Orthorhombic MgSn3S3Te from first principles

MgSn3S3Te was modelled from MgPb3S3Te (Pmm2; itself made from PbS by substitution) by replacing Pb by Sn.

The geometry is from PBEsol (VASP, 450 eV cutoff) under symmetry constraints. Values from the machine-learned potential MACE-MPA-0 follow a separate relaxation.

Computing times, on virtual CPUs of a shared server
Method | k-points | One run
PBEsol (VASP) | 7×4×3 | 1.8 min on 1 CPU
LAK (VASP) | 7×4×3 | 3.1 min on 1 CPU
MACE-MPA-0 | n/a | under 1 s on 1 CPU
One run is the wall time to compute the 8-atom cell from scratch, at fixed geometry with those k-points, plus any analysis of its bands, orbitals and charges, which differs between methods.

A machine-learned potential finds that this structure, once disturbed, distorts and gains at least 29 meV per atom. The formation energy's elemental references include the S8 molecule.

Orthorhombic, Pmm2 (No. 25), with a = 4.030 Å, b = 5.895 Å, c = 8.205 Å
Mg 1a (0, 0, 0.031)
S 1b (0, 1/2, 0.508), 1b (0, 1/2, 0.008), 1c (1/2, 0, 0.223)
Te 1c (1/2, 0, 0.768)
Sn 1a (0, 0, 0.487), 1d (1/2, 1/2, 0.741), 1d (1/2, 1/2, 0.235)

Mg has 4 S at 2.55 to 2.95 and 2 Te at 2.95 Å.

At 0 K, MACE-MPA-0 finds it unstable, with imaginary vibration at the zone centre (down to 137i cm⁻¹).

Method | Formation energy (eV/atom) | Volume per atom (Å³)
PBEsol | −0.555 | 24.36
MACE-MPA-0 | −0.540 | 25.94

It has no band gap in PBEsol.